Computed properties of Co4CuIn3 (P4/mmm)

This crystal was built from Co4ZnGa3 (P4/mmm) by replacing Ga by In, then replacing Zn by Cu.

The geometry is from r2SCAN (our DFT code, 500 eV cutoff) under symmetry constraints. Single-point runs followed with PBEsol+SOC (VASP). Values from PBEsol (our DFT code) and the machine-learned potential PET-OMat-S follow a separate relaxation.

Computing times, on virtual CPUs of a shared AMD EPYC server
Method | k-points | One run
r2SCAN (our DFT code) | 13×13×3 | 96 s on 1 CPU
PBEsol (our DFT code) | 13×13×3 | 66 s on 1 CPU
PBEsol+SOC (VASP) | 13×13×3 | not given
OFR2 (VASP) | 13×13×3 | not given
r2SCAN+rVV10 (our DFT code) | 13×13×3 | 51 s on 1 CPU
PET-OMat-S | n/a | under 1 s on 1 CPU
One run is the wall time to compute the 8-atom cell from scratch, at fixed geometry with those k-points, plus any analysis of its bands, orbitals and charges, which differs between methods.

r2SCAN tends to overstate a metal's moments. The density of states is a broadened average over interpolated bands, and can be 20% or more from the value at the Fermi level itself. Bulk Co4CuIn3 was computed with parallel spins. At its relaxed geometry under PBEsol, one antiparallel start ends within 15 meV per magnetic atom, so the true order is left open. That test may not hold for r2SCAN, which finds much larger moments.

The crystal is tetragonal (P4/mmm). Its primitive cell in POSCAR format:
Co4CuIn3
1.0
3.109 0 0
0 3.109 0
0 0 11.8567
Co Cu In
4 1 3
Direct
0 0 0.1007
0 0 0.8993
0 0 0.3687
0 0 0.6313
0.5 0.5 0
0.5 0.5 0.5
0.5 0.5 0.2376
0.5 0.5 0.7624

Property | r2SCAN | PBEsol | PBEsol+SOC | PET-OMat-S
Formation energy (eV/atom) | 0.229 | 0.167 | n/a | 0.185
Spin moment per atom (μB) | 0.63 | 0.16 | 0.18 | n/a
Volume per atom (Å³) | 14.33 | 13.66 | n/a | 14.35
Bulk modulus (GPa) | 126 | 150 | n/a | 122
Density of states at E_F (states/eV per atom) | 0.58 | 0.99 | 1.07 | n/a
Shear modulus (GPa) | 56 | 53 | n/a | 45

It has no band gap in r2SCAN, and the states at the Fermi level are mainly Co d.

At 0 K, PBEsol finds no imaginary vibration at the zone centre, though PET-OMat-S finds it unstable, with imaginary vibration in a supercell of 32 atoms (down to 42i cm⁻¹). In r2SCAN it is unstable against its elements.